Relaxed structures: TaWMoN3

One point defect at a time was put into TaWMoN3: N vacancy (next to 3 Ta and 3 W); Mo vacancy; C interstitial. The perfect cell has 24 atoms. Its lattice was held, and the atoms relaxed.

A neutral N vacancy (next to 3 Ta and 3 W) in TaWMoN3 (P3m1), 24-atom cell, relaxed in PBEsol (VASP):
{"group": "P3m1", "cell": {"a": 5.76, "c": 8.552}, "sites": [["Mo", "1c", "2/3", "1/3", 0.4983], ["Mo", "3d", 0.1681, 0.3363, 0.4989], ["N", "1a", 0, 0, 0.3227], ["N", "1a", 0, 0, 0.6625], ["N", "3d", 0.0006, 0.5003, 0.6637], ["N", "3d", 0.0014, 0.5007, 0.0057], ["N", "3d", 0.502, 0.004, 0.3341], ["Ta", "1c", "2/3", "1/3", 0.8329], ["Ta", "3d", 0.166, 0.3321, 0.8335], ["W", "1c", "2/3", "1/3", 0.1686], ["W", "3d", 0.1658, 0.3316, 0.168]]}

A neutral Mo vacancy in TaWMoN3 (P3m1), 24-atom cell, relaxed in PBEsol (VASP):
{"group": "P3m1", "cell": {"a": 5.76, "c": 8.552}, "sites": [["Mo", "3d", 0.1667, 0.3334, 0.5], ["N", "1a", 0, 0, 0.0097], ["N", "1a", 0, 0, 0.3402], ["N", "1a", 0, 0, 0.6582], ["N", "3d", 0.0028, 0.5014, 0.3251], ["N", "3d", 0.0076, 0.5038, 0.6678], ["N", "3d", 0.5004, 0.0008, 0.0045], ["Ta", "1c", "2/3", "1/3", 0.8216], ["Ta", "3d", 0.1689, 0.3378, 0.8321], ["W", "1c", "2/3", "1/3", 0.1756], ["W", "3d", 0.1687, 0.3375, 0.1692]]}

A neutral C interstitial in TaWMoN3 (P3m1), 24-atom cell, relaxed in PBEsol (VASP):
{"group": "P3m1", "cell": {"a": 5.76, "c": 8.552}, "sites": [["C", "1c", "2/3", "1/3", 0.5762], ["Mo", "1b", "1/3", "2/3", 0.4948], ["Mo", "3d", 0.3081, 0.154, 0.4766], ["N", "1c", "2/3", "1/3", 0.0054], ["N", "1c", "2/3", "1/3", 0.3063], ["N", "1c", "2/3", "1/3", 0.7265], ["N", "3d", 0.1677, 0.3353, 0.6663], ["N", "3d", 0.1679, 0.3357, 0.0018], ["N", "3d", 0.1738, 0.3476, 0.32], ["Ta", "1b", "1/3", "2/3", 0.8286], ["Ta", "3d", 0.3254, 0.1627, 0.8385], ["W", "1b", "1/3", "2/3", 0.1608], ["W", "3d", 0.3276, 0.1638, 0.1636]]}
